Computed properties of CTe14 (R-3m)

CTe14 was built from CSe14 (R-3m; itself made from CS14 by substitution) by replacing Se by Te.

Method
VASP relaxed the cell in HSE06+D3, with PBE PAW potentials (C, Te_GW), a 520 eV cutoff, Gaussian smearing of 0.02 eV, 25% exact exchange screened at 0.2 1/Å, and energies, forces and stresses corrected to twice the k-points along each axis by r2SCAN's change. A copy was also relaxed with r2SCAN+D3(BJ) (our DFT code).

Computing times, on virtual CPUs of a shared AMD EPYC server
Method | k-points | One run
HSE06+D3 (VASP) | 2×2×2 | not given
r2SCAN+D3(BJ) (our DFT code) | 3×3×3 | 43 s on 2 CPUs
r2SCAN+rVV10 (VASP) | 3×3×3 | not given
HSE12s (VASP) | 2×2×2 | not given
One run is the wall time to compute the 15-atom cell from scratch, at fixed geometry with those k-points, plus any analysis of its bands, orbitals and charges, which differs between methods. Semilocal runs correct the energies, forces and stresses of HSE06+D3 (VASP) and HSE12s (VASP) for a coarse k-mesh, and a single run's time leaves them out.

Spin-orbit coupling is left out of the properties listed below, though the crystal holds Te. The formation energy's elemental references include diamond-cubic C. HSE06+D3 (VASP): In tests on layered crystals, this functional mostly had a layer's own lattice within 1%, but put the layers 2 to 3% too far apart. The HSE06+D3 k-mesh is coarse, which can put its gap about 0.05 eV off.

Structure
The crystal is trigonal (R-3m). Its primitive cell in POSCAR format:
CTe14
1.0
6.3282 3.6536 4.4741
-6.3282 3.6536 4.4741
0 -7.3072 4.4741
C Te
1 14
Direct
0.5 0.5 0.5
0.2522 0.2522 0.8517
0.8517 0.2522 0.2522
0.1483 0.7478 0.7478
0.7478 0.1483 0.7478
0.7478 0.7478 0.1483
0.332 0.668 0
0 0.332 0.668
0.668 0 0.332
0.668 0.332 0
0 0.668 0.332
0.332 0 0.668
0.3589 0.3589 0.3589
0.6411 0.6411 0.6411
0.2522 0.8517 0.2522

Properties
Band gap (eV): HSE06+D3 gives 1.40, r2SCAN+D3(BJ) gives 0.96
Formation energy (eV/atom): r2SCAN+D3(BJ) gives 0.294
Volume per atom (Å³): HSE06+D3 gives 41.38, r2SCAN+D3(BJ) gives 40.36
Harmonic-mean electron mass (m_e): HSE06+D3 gives 0.275, r2SCAN+D3(BJ) gives 0.266

In HSE06+D3 the gap is nearly direct; the conduction edge is mainly Te p and Te s. The machine-learned potential MACE-MPA-0+D3(BJ) disagrees on the volume per atom, giving 34.57 Å³. rVV10 in our DFT code disagrees on the band gap, giving 0.39 eV.

Stability
At 0 K, rVV10 in our DFT code finds no imaginary vibration at the zone centre, though the machine-learned potential MACE-MPA-0+D3(BJ) finds almost no stiffness against one strain. In r2SCAN+D3(BJ) it is unstable against its elements.